Crystal record: BiAs2InSe2Te4 (Pm)

This crystal was derived from Bi3SbSe2Te4 (R3m; itself made from Bi2Te3 by substitution) by replacing 66.7% of the Bi by As in an ordered pattern, then replacing Sb by In.

VASP relaxed the cell in r2SCAN+rVV10, with PBE PAW potentials (As, Se, In_d, Te, Bi_d), a 450 eV cutoff, Gaussian smearing of 0.02 eV. That geometry also served for the hybrid HSE06 (VASP). A copy was also relaxed with rev-vdW-DF2 (VASP).

Computing times, on virtual CPUs of a shared Intel Xeon server
Method | k-points | One run
r2SCAN+rVV10 (VASP) | 5×3×1 | 4.1 min on 8 CPUs
rev-vdW-DF2 (VASP) | 5×3×1 | 3.5 min on 6 CPUs
r2SCAN (VASP) | 5×3×1 | 52 min on 1 CPU
MVS (VASP) | 5×3×1 | 7.4 min on 2 CPUs
HSE06 (VASP) | 3×2×1 | 2.4 min on 16 CPUs
B3LYP (VASP) | 3×2×1 | 2.9 min on 16 CPUs
One run is the wall time to compute the 20-atom cell from scratch, at fixed geometry with those k-points, plus any analysis of its bands, orbitals and charges, which differs between methods.

Spin-orbit coupling is left out of the properties listed below, though the crystal holds Bi and Te.

Method | Band gap (eV) | Formation energy (eV/atom) | Volume per atom (Å³)
r2SCAN+rVV10 | 0.26 | −0.150 | 29.30
HSE06 | 0.48 | n/a | n/a
rev-vdW-DF2 | 0.02 | −0.122 | 28.98

The crystal is monoclinic (Pm). Its primitive cell in POSCAR format:
BiAs2InSe2Te4
1.0
-2.0469 -3.5454 0
-6.3553 3.6692 0.1226
2.3944 -1.3824 -19.5526
Se In Te As Bi
4 2 8 4 2
Direct
0 0.0593 0.3232
0.5 0.6378 0.331
0.5 0.1067 0.8331
0 0.644 0.8231
0 0.6442 0.0944
0.5 0.1601 0.0988
0.5 0.8583 0.1701
0 0.3654 0.1782
0 0.0192 0.9913
0.5 0.5167 0.987
0 0.9614 0.6903
0.5 0.4045 0.6858
0.5 0.0183 0.5012
0 0.5076 0.4992
0 0.2613 0.9028
0.5 0.79 0.8908
0 0.2201 0.6002
0 0.8085 0.3976
0.5 0.725 0.6046
0.5 0.2917 0.3974

In has 5 Te at 2.80 to 3.01 Å.